Relaxed structures: Zn6NAsBi2

In Zn6NAsBi2, every As atom was replaced by P or Sb. Each began in the structure of Zn6NAsBi2, and the atoms and the lattice relaxed within its symmetry.

Zn6NAsBi2 (Fm-3m), unstable to distortion according to a learned potential, relaxed in vdW-DF2 (VASP):
{"group": "Fm-3m", "cell": {"a": 9.658}, "sites": [["As", "4a", 0, 0, 0], ["Bi", "8c", 0.25, 0.25, 0.25], ["N", "4b", 0, 0, 0.5], ["Zn", "24e", 0, 0, 0.2757]]}

Zn6NPBi2 (Fm-3m), unstable to distortion according to a learned potential, relaxed in PBEsol (VASP):
{"group": "Fm-3m", "cell": {"a": 8.943}, "sites": [["Bi", "8c", 0.25, 0.25, 0.25], ["N", "4b", 0, 0, 0.5], ["P", "4a", 0, 0, 0], ["Zn", "24e", 0, 0, 0.2701]]}

Zn6NPBi2 (Fm-3m), unstable to distortion according to a learned potential, relaxed in vdW-DF2 (VASP):
{"group": "Fm-3m", "cell": {"a": 9.509}, "sites": [["Bi", "8c", 0.25, 0.25, 0.25], ["N", "4b", 0, 0, 0.5], ["P", "4a", 0, 0, 0], ["Zn", "24e", 0, 0, 0.2704]]}

Zn6NSbBi2 (Fm-3m), unstable to distortion according to a learned potential, relaxed in PBEsol (VASP):
{"group": "Fm-3m", "cell": {"a": 9.282}, "sites": [["Bi", "8c", 0.25, 0.25, 0.25], ["N", "4b", 0, 0, 0.5], ["Sb", "4a", 0, 0, 0], ["Zn", "24e", 0, 0, 0.2822]]}

Zn6NSbBi2 (Fm-3m), unstable to distortion according to a learned potential, relaxed in vdW-DF2 (VASP):
{"group": "Fm-3m", "cell": {"a": 9.889}, "sites": [["Bi", "8c", 0.25, 0.25, 0.25], ["N", "4b", 0, 0, 0.5], ["Sb", "4a", 0, 0, 0], ["Zn", "24e", 0, 0, 0.2827]]}
